Relaxed structures: SrCa6Pb

In SrCa6Pb, every Pb atom was replaced by Si, Ge, Cd or Sn. Each began in the structure of SrCa6Pb, and the atoms and the lattice relaxed within its symmetry.

SrCa6Ge (P4/mmm), held on the lattice of SrCa6Pb, relaxed in PBEsol (Quantum ESPRESSO):
{"group": "P4/mmm", "cell": {"a": 5.287, "c": 10.636}, "sites": [["Ca", "1c", 0.5, 0.5, 0], ["Ca", "1d", 0.5, 0.5, 0.5], ["Ca", "4i", 0, 0.5, 0.2889], ["Ge", "1b", 0, 0, 0.5], ["Sr", "1a", 0, 0, 0]]}
